Relaxed structures: CdI2

Sheets with different numbers of (0001) layers were taken from layered CdI2, stacked as in the bulk. Each sheet stands free in vacuum, and its atoms and in-plane lattice relaxed.

CdI2 (R3m), relaxed in PBE+D3(BJ) (VASP):
{"group": "R3m", "cell": {"a": 4.249, "c": 122.483}, "sites": [["Cd", "3a", 0, 0, 0.1528], ["Cd", "3a", 0, 0, 0.2083], ["Cd", "3a", 0, 0, 0.3194], ["Cd", "3a", 0, 0, 0.375], ["Cd", "3a", 0, 0, 0.7639], ["Cd", "3a", 0, 0, 0.9306], ["I", "3a", 0, 0, 0.0002], ["I", "3a", 0, 0, 0.0558], ["I", "3a", 0, 0, 0.1113], ["I", "3a", 0, 0, 0.278], ["I", "3a", 0, 0, 0.4164], ["I", "3a", 0, 0, 0.472], ["I", "3a", 0, 0, 0.5275], ["I", "3a", 0, 0, 0.5831], ["I", "3a", 0, 0, 0.6386], ["I", "3a", 0, 0, 0.6942], ["I", "3a", 0, 0, 0.8336], ["I", "3a", 0, 0, 0.8891]]}

A sheet of CdI2 (R3m), 1 layer, relaxed in PBE+D3(BJ) (VASP):
3
Lattice="4.2433 0 0 -2.1216 3.6748 0 0 0 16.4598" pbc="T T F"
I 2.122 1.225 6.488
Cd 0 2.45 8.23
I 0 0 9.971

A sheet of CdI2 (R3m), 2 layers, relaxed in PBE+D3(BJ) (VASP):
6
Lattice="4.2419 0 0 -2.121 3.6736 0 0 0 23.265" pbc="T T F"
I 2.121 1.225 6.462
Cd 0 2.449 8.203
I 0 0 9.94
I 0 2.449 13.325
Cd 2.121 1.225 15.061
I 0 0 16.803

A sheet of CdI2 (R3m), 3 layers, relaxed in PBE+D3(BJ) (VASP):
9
Lattice="4.241 0 0 -2.1205 3.6728 0 0 0 30.0693" pbc="T T F"
I 2.12 1.224 6.429
Cd 0 2.449 8.17
I 0 0 9.908
I 0 2.449 13.299
Cd 2.12 1.224 15.035
I 0 0 16.771
I 0 2.449 20.162
Cd 0 0 21.899
I 2.12 1.224 23.641
